Crystal record: PdTa2S3Se3 (Cm)

The starting structure is that of Ta2PdSe6 (C2/m), with half of the Se replaced by S in one ordered arrangement.

Method
PBE+D3(BJ): plane-wave DFT (VASP), gave the structure

Computing times, on virtual CPUs of a shared server
Method | k-points | One run
PBE+D3(BJ) (VASP) | 9×9×9 | 2.9 min on 12 CPUs
One run is the wall time to compute the 9-atom cell from scratch, at fixed geometry with those k-points, plus any analysis of its bands, orbitals and charges, which differs between methods.

The density of states is a broadened average over interpolated bands, and can be 20% or more from the value at the Fermi level itself. The formation energy's elemental references include the S8 molecule. The k-mesh alone can make changes of about 3% in the density of states, so its trend here is hardly resolved.

Structure
The crystal is monoclinic (Cm). Its primitive cell in fractional coordinates:
a, b, c = 3.29, 6.23, 9.401 Å; α, β, γ = 78.03°, 100.08°, 105.31°
S 0.7878 0.7013 0.8743
S 0.3286 0.1939 0.4632
S 0.011 0.7865 0.2355
Se 0.2315 0.3355 0.1275
Se 0.999 0.2426 0.7553
Se 0.6414 0.7426 0.5401
Pd 0.0039 0.0072 0.0005
Ta 0.3167 0.9223 0.7111
Ta 0.6802 0.068 0.2924

Properties
Property | PBE+D3(BJ)
Formation energy (eV/atom) | −0.813
Volume per atom (Å³) | 20.04
Density of states at E_F (states/eV per atom) | 0.15

It has no band gap in PBE+D3(BJ).